Relaxed structures: HfSnSe4

Hydrostatic pressure was applied to HfSnSe4. The atoms and the lattice relaxed at each pressure.

HfSnSe4 (P-3m1), at 1.5 GPa, relaxed in PBE+D3(BJ) (GPAW):
{"group": "P-3m1", "cell": {"a": 3.744, "c": 11.859}, "sites": [["Hf", "1a", 0, 0, 0], ["Se", "2d", "1/3", "2/3", 0.3643], ["Se", "2d", "1/3", "2/3", 0.8676], ["Sn", "1b", 0, 0, 0.5]]}

HfSnSe4 (P-3m1), at 3 GPa, relaxed in PBE+D3(BJ) (GPAW):
{"group": "P-3m1", "cell": {"a": 3.719, "c": 11.637}, "sites": [["Hf", "1a", 0, 0, 0], ["Se", "2d", "1/3", "2/3", 0.3618], ["Se", "2d", "1/3", "2/3", 0.8648], ["Sn", "1b", 0, 0, 0.5]]}

HfSnSe4 (P-3m1), at 6 GPa, relaxed in PBE+D3(BJ) (GPAW):
{"group": "P-3m1", "cell": {"a": 3.674, "c": 11.352}, "sites": [["Hf", "1a", 0, 0, 0], ["Se", "2d", "1/3", "2/3", 0.3583], ["Se", "2d", "1/3", "2/3", 0.8608], ["Sn", "1b", 0, 0, 0.5]]}
